Relaxed structures: In4NPAs2

One point defect at a time was put into In4NPAs2: P-on-As antisite; P-on-In antisite (next to 2 N). The perfect cell has 32 atoms. Its lattice was held, and the atoms relaxed.

A neutral P-on-As antisite in In4NPAs2 (Pmm2), 32-atom cell, relaxed in r2SCAN:
32
Lattice="-8.1594 0 -5.7213 8.1594 0 -5.7213 0 -8.2397 -5.7213" pbc="T T T"
As 0 -6.033 -12.859
P 0 -2.211 -12.864
In -4.09 -4.111 -11.069
In 0 -4.083 -11.11
In 4.09 -4.111 -11.069
N -6.132 -4.113 -9.98
N -2.035 -4.109 -10.007
N 2.035 -4.109 -10.007
N 6.132 -4.113 -9.98
P -2.029 -0.005 -10.018
P 2.029 -0.005 -10.018
In -6.123 -5.948 -8.755
In -2.032 -5.931 -8.763
In 2.032 -5.931 -8.763
In 6.123 -5.948 -8.755
In -2.044 -2.294 -8.756
In 2.044 -2.294 -8.756
In -6.161 -2.302 -8.715
In 6.161 -2.302 -8.715
As 0 -6.053 -7.138
As -4.076 -6.032 -7.142
As 4.076 -6.032 -7.142
As -4.088 -2.203 -7.142
As 0 -2.208 -7.141
As 4.088 -2.203 -7.142
In -4.074 0 -5.79
In 0 -0.002 -5.789
In 4.074 0 -5.79
In 0 -4.128 -5.353
P -2.035 -0.006 -4.268
P 2.035 -0.006 -4.268
In 0 -0.053 -0.115

A neutral P-on-As antisite in In4NPAs2 (Pmm2), 32-atom cell, relaxed in PBEsol:
32
Lattice="-8.1266 0 -5.7006 8.1266 0 -5.7006 0 -8.204 -5.7006" pbc="T T T"
As 0 -6.005 -12.811
P 0 -2.207 -12.818
In 0 -4.065 -11.065
In -4.075 -4.092 -11.02
In 4.075 -4.092 -11.02
N -2.026 -4.09 -9.975
N 2.026 -4.09 -9.975
P -2.02 -0.004 -9.983
P 2.02 -0.004 -9.983
N -6.107 -4.094 -9.946
N 6.107 -4.094 -9.946
In -6.098 -5.923 -8.726
In -2.023 -5.905 -8.734
In 2.023 -5.905 -8.734
In 6.098 -5.923 -8.726
In -6.138 -2.291 -8.683
In -2.035 -2.282 -8.728
In 2.035 -2.282 -8.728
In 6.138 -2.291 -8.683
As -4.059 -6 -7.116
As 0 -6.023 -7.111
As 4.059 -6 -7.116
As -4.071 -2.197 -7.116
As 0 -2.204 -7.116
As 4.071 -2.197 -7.116
In -4.056 0.001 -5.771
In 0 -0.003 -5.767
In 4.056 0.001 -5.771
In 0 -4.111 -5.325
P -2.027 -0.007 -4.25
P 2.027 -0.007 -4.25
In 0 -0.056 -0.119

A neutral P-on-In antisite (next to 2 N) in In4NPAs2 (Pmm2), 32-atom cell, relaxed in r2SCAN:
32
Lattice="-8.1594 0 -5.7213 8.1594 0 -5.7213 0 -8.2397 -5.7213" pbc="T T T"
As -0.068 -6.041 -12.939
In 4.084 -8.208 -11.473
In -3.896 -4.115 -11.172
In -0.017 -4.115 -11.119
In 3.831 -4.115 -11.078
P -2.017 -8.204 -9.961
P 2.006 -8.146 -10.013
N -1.981 -4.115 -9.973
N 1.882 -4.115 -9.964
P 2.006 -0.084 -10.013
P -2.017 -0.026 -9.961
N 5.591 -4.115 -9.925
In 6.041 -5.878 -8.859
In -6.149 -6.051 -8.785
In -1.99 -5.888 -8.668
In 2.001 -5.9 -8.676
In -1.99 -2.342 -8.668
In 2.001 -2.33 -8.676
As -4.115 -6.013 -7.171
As -4.115 -2.217 -7.171
As 8.092 -2.189 -7.218
As 4.089 -6.093 -7.124
As 4.089 -2.137 -7.124
As 0.063 -5.822 -6.927
As 0.063 -2.408 -6.927
In -0.021 -8.21 -5.815
In -4.075 -0.021 -5.752
In -0.021 -0.02 -5.815
P 0.541 -4.115 -5.18
N 2.083 -4.115 -4.481
In -2.118 -2.352 -3.138
In 2.01 -2.179 -3.063

A neutral P-on-In antisite (next to 2 N) in In4NPAs2 (Pmm2), 32-atom cell, relaxed in PBEsol:
32
Lattice="-8.1266 0 -5.7006 8.1266 0 -5.7006 0 -8.204 -5.7006" pbc="T T T"
As -0.067 -6.014 -12.894
In 4.066 -8.173 -11.433
In -3.889 -4.097 -11.12
In -0.019 -4.097 -11.076
In 3.815 -4.097 -11.025
P 1.996 -8.111 -9.974
P 1.996 -0.083 -9.974
P -2.01 -8.167 -9.923
N -1.973 -4.097 -9.94
N 1.873 -4.097 -9.924
N 5.62 -4.097 -9.935
P -2.01 -0.027 -9.923
In -6.123 -6.013 -8.76
In 6.025 -5.852 -8.836
In -1.983 -5.861 -8.637
In 1.986 -5.875 -8.638
In -1.983 -2.333 -8.637
In 1.986 -2.319 -8.638
As 8.059 -2.18 -7.193
As 4.08 -6.061 -7.105
As -4.1 -5.98 -7.141
As -4.1 -2.214 -7.141
As 4.08 -2.133 -7.105
As 0.053 -5.783 -6.89
As 0.053 -2.411 -6.89
In -0.021 -8.171 -5.795
In -0.021 -0.023 -5.795
In -4.061 -0.021 -5.732
P 0.514 -4.097 -5.15
N 2.075 -4.097 -4.454
In -2.101 -2.342 -3.136
In 2.004 -2.181 -3.06
